Relaxed structures: TaSnS2Se2

Biaxial strain was applied to a sheet of TaSnS2Se2 in its plane. Positive strain is tensile. Only the atoms relaxed in the strained cells.

A sheet of TaSnS2Se2, relaxed in LDA (GPAW):
6
Lattice="6.522 0 0 0 3.5283 0 0 0 16.114" pbc="T T F"
Se 5.565 1.764 6.506
S 1.935 0 6.601
Sn 3.261 1.764 7.879
Ta 0.018 0 8.177
S 1.067 1.764 9.449
Se 4.46 0 9.569

A sheet of TaSnS2Se2, -1.6% biaxial strain in its plane, relaxed in LDA (GPAW):
6
Lattice="6.4189 0 0 0 3.4712 0 0 0 16.114" pbc="T T F"
Se 5.412 1.736 6.453
S 1.963 0 6.591
Sn 3.201 1.736 7.999
Ta 0.027 0 8.063
S 1.015 1.736 9.451
Se 4.43 0 9.623

A sheet of TaSnS2Se2, -0.8% biaxial strain in its plane, relaxed in LDA (GPAW):
6
Lattice="6.471 0 0 0 3.4994 0 0 0 16.114" pbc="T T F"
Se 5.458 1.75 6.465
S 1.975 0 6.604
Sn 3.227 1.75 7.999
Ta 0.03 0 8.064
S 1.017 1.75 9.439
Se 4.47 0 9.61

A sheet of TaSnS2Se2, +0.8% biaxial strain in its plane, relaxed in LDA (GPAW):
6
Lattice="6.5754 0 0 0 3.5559 0 0 0 16.114" pbc="T T F"
Se 5.624 1.778 6.522
S 1.936 0 6.615
Sn 3.29 1.778 7.855
Ta 0.016 0 8.2
S 1.075 1.778 9.437
Se 4.498 0 9.552

A sheet of TaSnS2Se2, +1.6% biaxial strain in its plane, relaxed in LDA (GPAW):
6
Lattice="6.6276 0 0 0 3.5841 0 0 0 16.114" pbc="T T F"
Se 5.675 1.792 6.532
S 1.946 0 6.631
Sn 3.32 1.792 7.843
Ta 0.015 0 8.212
S 1.074 1.792 9.424
Se 4.539 0 9.539
